Crystal record: InSbSe3 (P21/m)

This crystal was built from ScSbSe3 (P21/m) by replacing Sc by In.

Our DFT code relaxed the cell in r2SCAN+D3(BJ), with our DFT code's soft PAW datasets, plane waves to 500 eV, Gaussian smearing of 0.02 eV. That geometry also served for mBJ (VASP). A copy was also relaxed with the hybrid HSE06+D3(BJ) (VASP) and rVV10 (our DFT code).

Computing times, on virtual CPUs of a shared AMD EPYC server
Method | k-points | One run
r2SCAN+D3(BJ) (our DFT code) | 4×6×3 | 76 s on 1 CPU
r2SCAN+D3(BJ) (VASP) | 4×6×3 | not given
rVV10 (our DFT code) | 4×6×3 | 41 s on 1 CPU
mBJ (VASP) | 4×6×3 | not given
HSEsol (VASP) | 2×4×2 | not given
HSE06+D3(BJ) (VASP) | 3×4×2 | not given
One run is the wall time to compute the 10-atom cell from scratch, at fixed geometry with those k-points, plus any analysis of its bands, orbitals and charges, which differs between methods. Semilocal runs correct the energies, forces and stresses of HSE06+D3(BJ) (VASP) for a coarse k-mesh, and a single run's time leaves them out.

Spin-orbit coupling is left out of the properties listed below, though the crystal holds Sb. HSE06+D3(BJ) (VASP): In tests on layered crystals, this functional made a layer's own lattice about 1% too small, and put the layers about 3% too close. The HSE06+D3(BJ) k-mesh is coarse, which can put its gap about 0.1 eV off.

Band gap (eV): r2SCAN+D3(BJ) gives 0.10, HSE06+D3(BJ) gives 0.20, rVV10 gives 0.00, mBJ gives 0.35
Formation energy (eV/atom): r2SCAN+D3(BJ) gives −0.486, HSE06+D3(BJ) gives −0.464, rVV10 gives −0.364
Volume per atom (Å³): r2SCAN+D3(BJ) gives 26.53, HSE06+D3(BJ) gives 25.05, rVV10 gives 27.72
Bulk modulus (GPa): rVV10 gives 36
Harmonic-mean electron mass (m_e): mBJ gives 0.233
Shear modulus (GPa): rVV10 gives 15

The r2SCAN+D3(BJ) gap is so narrow that the bands may be crossed or inverted.

At 0 K, r2SCAN+D3(BJ) finds no imaginary vibration at the zone centre.

{"space_group": "P21/m (No. 11)", "abc_angstrom": [6.903, 3.973, 9.675], "angles": [90, 90.62, 90], "sites": [["In", "2e", 0.0812, 0.75, 0.3154], ["Se", "2e", 0.9172, 0.25, 0.1603], ["Se", "2e", 0.4145, 0.75, 0.1544], ["Se", "2e", 0.2294, 0.25, 0.4929], ["Sb", "2e", 0.5874, 0.25, 0.3028]]}

In has 6 Se at 2.73 to 2.85 Å; Sb has 6 Se at 2.67 to 3.10 Å.